Relaxed structures: TaNb2S2Se4

In TaNb2S2Se4, every Ta atom was replaced by W or Re. Each began in the structure of TaNb2S2Se4, and the atoms and the lattice relaxed within its symmetry.

TaNb2S2Se4 (P3m1), relaxed in LDA (VASP):
{"group": "P3m1", "cell": {"a": 3.368, "c": 17.924}, "sites": [["Nb", "1a", 0, 0, 0.0101], ["Nb", "1a", 0, 0, 0.6673], ["S", "1b", "1/3", "2/3", 0.0939], ["S", "1c", "2/3", "1/3", 0.2392], ["Se", "1b", "1/3", "2/3", 0.4168], ["Se", "1b", "1/3", "2/3", 0.7612], ["Se", "1c", "2/3", "1/3", 0.5733], ["Se", "1c", "2/3", "1/3", 0.9156], ["Ta", "1a", 0, 0, 0.3226]]}

WNb2S2Se4 (P3m1), unstable to distortion according to a learned potential, relaxed in r2SCAN+rVV10 (our DFT code):
{"group": "P3m1", "cell": {"a": 3.401, "c": 18.57}, "sites": [["Nb", "1a", 0, 0, 0.0119], ["Nb", "1a", 0, 0, 0.666], ["S", "1b", "1/3", "2/3", 0.0929], ["S", "1c", "2/3", "1/3", 0.2447], ["Se", "1b", "1/3", "2/3", 0.4106], ["Se", "1b", "1/3", "2/3", 0.7567], ["Se", "1c", "2/3", "1/3", 0.5751], ["Se", "1c", "2/3", "1/3", 0.9205], ["W", "1a", 0, 0, 0.3218]]}

WNb2S2Se4 (P3m1), unstable to distortion according to a learned potential, relaxed in rVV10 (our DFT code):
{"group": "P3m1", "cell": {"a": 3.441, "c": 18.651}, "sites": [["Nb", "1a", 0, 0, 0.0124], ["Nb", "1a", 0, 0, 0.6659], ["S", "1b", "1/3", "2/3", 0.094], ["S", "1c", "2/3", "1/3", 0.2433], ["Se", "1b", "1/3", "2/3", 0.412], ["Se", "1b", "1/3", "2/3", 0.758], ["Se", "1c", "2/3", "1/3", 0.5736], ["Se", "1c", "2/3", "1/3", 0.9195], ["W", "1a", 0, 0, 0.3213]]}

WNb2S2Se4 (P3m1), unstable to distortion according to a learned potential, relaxed in LDA (VASP):
{"group": "P3m1", "cell": {"a": 3.323, "c": 17.97}, "sites": [["Nb", "1a", 0, 0, 0.012], ["Nb", "1a", 0, 0, 0.6665], ["S", "1b", "1/3", "2/3", 0.0969], ["S", "1c", "2/3", "1/3", 0.2397], ["Se", "1b", "1/3", "2/3", 0.4145], ["Se", "1b", "1/3", "2/3", 0.7611], ["Se", "1c", "2/3", "1/3", 0.5716], ["Se", "1c", "2/3", "1/3", 0.9165], ["W", "1a", 0, 0, 0.3211]]}

ReNb2S2Se4 (P3m1), spin-polarized, unstable to distortion according to a learned potential, relaxed in rVV10 (our DFT code):
{"group": "P3m1", "cell": {"a": 3.476, "c": 18.293}, "sites": [["Nb", "1a", 0, 0, 0.0146], ["Nb", "1a", 0, 0, 0.6635], ["Re", "1a", 0, 0, 0.3208], ["S", "1b", "1/3", "2/3", 0.0969], ["S", "1c", "2/3", "1/3", 0.2468], ["Se", "1b", "1/3", "2/3", 0.4097], ["Se", "1b", "1/3", "2/3", 0.7567], ["Se", "1c", "2/3", "1/3", 0.5703], ["Se", "1c", "2/3", "1/3", 0.9207]]}

ReNb2S2Se4 (P3m1), spin-polarized, unstable to distortion according to a learned potential, relaxed in LDA (VASP) (doubtful):
{"group": "P3m1", "cell": {"a": 3.325, "c": 17.717}, "sites": [["Nb", "1a", 0, 0, 0.0146], ["Nb", "1a", 0, 0, 0.6639], ["Re", "1a", 0, 0, 0.3203], ["S", "1b", "1/3", "2/3", 0.1007], ["S", "1c", "2/3", "1/3", 0.2406], ["Se", "1b", "1/3", "2/3", 0.4142], ["Se", "1b", "1/3", "2/3", 0.7599], ["Se", "1c", "2/3", "1/3", 0.5678], ["Se", "1c", "2/3", "1/3", 0.9178]]}
